Relaxed structures: Sc2VInN

One point defect at a time was put into Sc2VInN: N vacancy; In vacancy. The perfect cell has 30 atoms. Its lattice was held, and the atoms relaxed.

Sc2VInN (P4/mmm), spin-polarized, relaxed in r2SCAN:
{"group": "P4/mmm", "cell": {"a": 4.492, "c": 4.052}, "sites": [["In", "1c", 0.5, 0.5, 0], ["N", "1b", 0, 0, 0.5], ["Sc", "2e", 0, 0.5, 0.5], ["V", "1a", 0, 0, 0]]}

Sc2VInN (P4/mmm), spin-polarized, relaxed in PBEsol:
{"group": "P4/mmm", "cell": {"a": 4.468, "c": 3.928}, "sites": [["In", "1c", 0.5, 0.5, 0], ["N", "1b", 0, 0, 0.5], ["Sc", "2e", 0, 0.5, 0.5], ["V", "1a", 0, 0, 0]]}

A neutral N vacancy in Sc2VInN (P4/mmm), 30-atom cell, spin-polarized, relaxed in r2SCAN:
{"group": "I4/mmm", "cell": {"a": 6.353, "c": 24.312}, "sites": [["In", "4d", 0, 0.5, 0.25], ["In", "8g", 0, 0.5, 0.0827], ["N", "2b", 0, 0, 0.5], ["N", "4e", 0, 0, 0.166], ["N", "4e", 0, 0, 0.3347], ["Sc", "8h", 0.2466, 0.2466, 0.5], ["Sc", "16m", 0.2483, 0.2483, 0.1663], ["V", "4e", 0, 0, 0.0802], ["V", "4e", 0, 0, 0.2513], ["V", "4e", 0, 0, 0.4169]]}

A neutral N vacancy in Sc2VInN (P4/mmm), 30-atom cell, spin-polarized, relaxed in PBEsol:
{"group": "I4/mmm", "cell": {"a": 6.319, "c": 23.57}, "sites": [["In", "4d", 0, 0.5, 0.25], ["In", "8g", 0, 0.5, 0.0832], ["N", "2b", 0, 0, 0.5], ["N", "4e", 0, 0, 0.1666], ["N", "4e", 0, 0, 0.3331], ["Sc", "8h", 0.2478, 0.2478, 0.5], ["Sc", "16m", 0.2499, 0.2499, 0.3328], ["V", "4e", 0, 0, 0.0836], ["V", "4e", 0, 0, 0.2497], ["V", "4e", 0, 0, 0.4164]]}

A neutral In vacancy in Sc2VInN (P4/mmm), 30-atom cell, spin-polarized, relaxed in r2SCAN:
{"group": "I4/mmm", "cell": {"a": 6.353, "c": 24.312}, "sites": [["In", "2b", 0, 0, 0.5], ["In", "4e", 0, 0, 0.1636], ["In", "4e", 0, 0, 0.3354], ["N", "4d", 0, 0.5, 0.25], ["N", "8g", 0, 0.5, 0.0798], ["Sc", "8f", 0.25, 0.25, 0.25], ["Sc", "16m", 0.2475, 0.2475, 0.0798], ["V", "4c", 0, 0.5, 0], ["V", "8g", 0, 0.5, 0.1644]]}

A neutral In vacancy in Sc2VInN (P4/mmm), 30-atom cell, spin-polarized, relaxed in PBEsol:
{"group": "I4/mmm", "cell": {"a": 6.319, "c": 23.57}, "sites": [["In", "2b", 0, 0, 0.5], ["In", "4e", 0, 0, 0.1647], ["In", "4e", 0, 0, 0.3359], ["N", "4d", 0, 0.5, 0.25], ["N", "8g", 0, 0.5, 0.082], ["Sc", "8f", 0.25, 0.25, 0.25], ["Sc", "16m", 0.2453, 0.2453, 0.0799], ["V", "4c", 0, 0.5, 0], ["V", "8g", 0, 0.5, 0.1662]]}
